Relaxed structures: NaLaW2O8

A uniaxial stress strained NaLaW2O8 along [001]. Positive strain is tensile. The atoms and the rest of the lattice relaxed, so that the only stress is the imposed one.

NaLaW2O8 (I-4), relaxed in PBE (Quantum ESPRESSO):
{"group": "I-4", "cell": {"a": 5.419, "c": 11.741}, "sites": [["La", "2c", 0, 0.5, 0.25], ["Na", "2b", 0, 0, 0.5], ["O", "8g", 0.14, 0.2369, 0.0867], ["O", "8g", 0.1495, 0.7386, 0.6677], ["W", "2a", 0, 0, 0], ["W", "2d", 0, 0.5, 0.75]]}

NaLaW2O8 (I-4), +1% uniaxial strain along [001], relaxed in PBE (Quantum ESPRESSO):
{"group": "I-4", "cell": {"a": 5.407, "c": 11.853}, "sites": [["La", "2c", 0, 0.5, 0.25], ["Na", "2b", 0, 0, 0.5], ["O", "8g", 0.1394, 0.2376, 0.0862], ["O", "8g", 0.1491, 0.7396, 0.6686], ["W", "2a", 0, 0, 0], ["W", "2d", 0, 0.5, 0.75]]}

NaLaW2O8 (I-4), +2% uniaxial strain along [001], relaxed in PBE (Quantum ESPRESSO):
{"group": "I-4", "cell": {"a": 5.395, "c": 11.97}, "sites": [["La", "2c", 0, 0.5, 0.25], ["Na", "2b", 0, 0, 0.5], ["O", "8g", 0.1388, 0.2382, 0.0856], ["O", "8g", 0.1488, 0.7407, 0.6695], ["W", "2a", 0, 0, 0], ["W", "2d", 0, 0.5, 0.75]]}

NaLaW2O8 (I-4), +3% uniaxial strain along [001], relaxed in PBE (Quantum ESPRESSO):
{"group": "I-4", "cell": {"a": 5.384, "c": 12.088}, "sites": [["La", "2c", 0, 0.5, 0.25], ["Na", "2b", 0, 0, 0.5], ["O", "8g", 0.1382, 0.2388, 0.0851], ["O", "8g", 0.1485, 0.7417, 0.6704], ["W", "2a", 0, 0, 0], ["W", "2d", 0, 0.5, 0.75]]}

NaLaW2O8 (I-4), +3% uniaxial strain along [001], other dimensions held, relaxed in PBE (Quantum ESPRESSO):
{"group": "I-4", "cell": {"a": 5.42, "c": 12.088}, "sites": [["La", "2c", 0, 0.5, 0.25], ["Na", "2b", 0, 0, 0.5], ["O", "8g", 0.1353, 0.2384, 0.0851], ["O", "8g", 0.148, 0.7405, 0.6706], ["W", "2a", 0, 0, 0], ["W", "2d", 0, 0.5, 0.75]]}
